Computed properties of HfTi7Si8 (Cm)

The starting structure is that of TiSi (Pnma), with 1/8 of the Ti replaced by Hf in one ordered arrangement.

r2SCAN: meta-GGA DFT (VASP), gave the structure
LDA: plane-wave DFT (VASP), relaxed for itself
PET-OMat-S: machine-learned potential, relaxed for itself

Computing times, on virtual CPUs of a shared server
Method | k-points | One run
r2SCAN (VASP) | 5×5×5 | 2.3 min on 8 CPUs
LDA (VASP) | 5×5×5 | 3.4 min on 2 CPUs
PET-OMat-S | n/a | under 1 s on 1 CPU
One run is the wall time to compute the 16-atom cell from scratch, at fixed geometry with those k-points, plus any analysis of its bands, orbitals and charges, which differs between methods.

The density of states is a broadened average over interpolated bands, and can be 20% or more from the value at the Fermi level itself. The k-mesh alone can make changes of about 3% in the density of states, so its trend here is hardly resolved.

The crystal is monoclinic, Cm (No. 8), with a = 10.054 Å, b = 7.304 Å, c = 6.563 Å, β = 90.3°. Its sites are Si 4b (0.1968, 0.253, 0.462), 2a (0.5513, 0, 0.545), 2a (0.4497, 0, 0.043), 4b (0.3045, 0.252, 0.951), 2a (0.0522, 0, 0.547), 2a (0.9438, 0, 0.042); Ti 4b (0.4384, 0.251, 0.324), 2a (0.3107, 0, 0.676), 4b (0.0611, 0.251, 0.824), 2a (0.8115, 0, 0.675), 2a (0.6900, 0, 0.176); Hf 2a (0.1889, 0, 0.176).

At 0 K, PET-OMat-S finds no imaginary vibration at the zone centre.

Method | Formation energy (eV/atom) | Volume per atom (Å³) | Bulk modulus (GPa) | Density of states within 0.4 eV of E_F (states/eV per atom)
r2SCAN | −0.796 | 15.06 | n/a | 0.36
LDA | −0.853 | 14.52 | n/a | 0.38
PET-OMat-S | −0.767 | 15.26 | 145 | n/a

It has no band gap in r2SCAN, and the states at the Fermi level are mainly Ti d.